Relaxed structures: Ge2SiN4

A uniaxial stress strained Ge2SiN4 along [010]. Positive strain is tensile. Indices refer to the conventional cell of the ordered crystal (Pm). On the hexagonal axes of the simpler crystal in which Si and Ge aren't told apart, [010] is of the type <0001>. The atoms and the rest of the lattice relaxed, so that the only stress is the imposed one.

Ge2SiN4 (Pm), -2% uniaxial strain along [010], relaxed in LDA (VASP):
{"group": "Pm", "cell": {"a": 7.887, "b": 2.947, "c": 7.898, "beta": 119.85}, "sites": [["Ge", "1a", 0.7677, 0, 0.1748], ["Ge", "1a", 0.8274, 0, 0.5896], ["Ge", "1b", 0.2391, 0.5, 0.8328], ["Ge", "1b", 0.5894, 0.5, 0.7614], ["N", "1a", 0.0375, 0, 0.3337], ["N", "1a", 0.3065, 0, 0.9865], ["N", "1a", 0.6562, 0, 0.3294], ["N", "1a", 0.6685, 0, 0.6932], ["N", "1b", 0.3264, 0.5, 0.6574], ["N", "1b", 0.331, 0.5, 0.305], ["N", "1b", 0.6928, 0.5, 0.0249], ["N", "1b", 0.9763, 0.5, 0.6667], ["Si", "1a", 0.4059, 0, 0.2388], ["Si", "1b", 0.1753, 0.5, 0.4058]]}
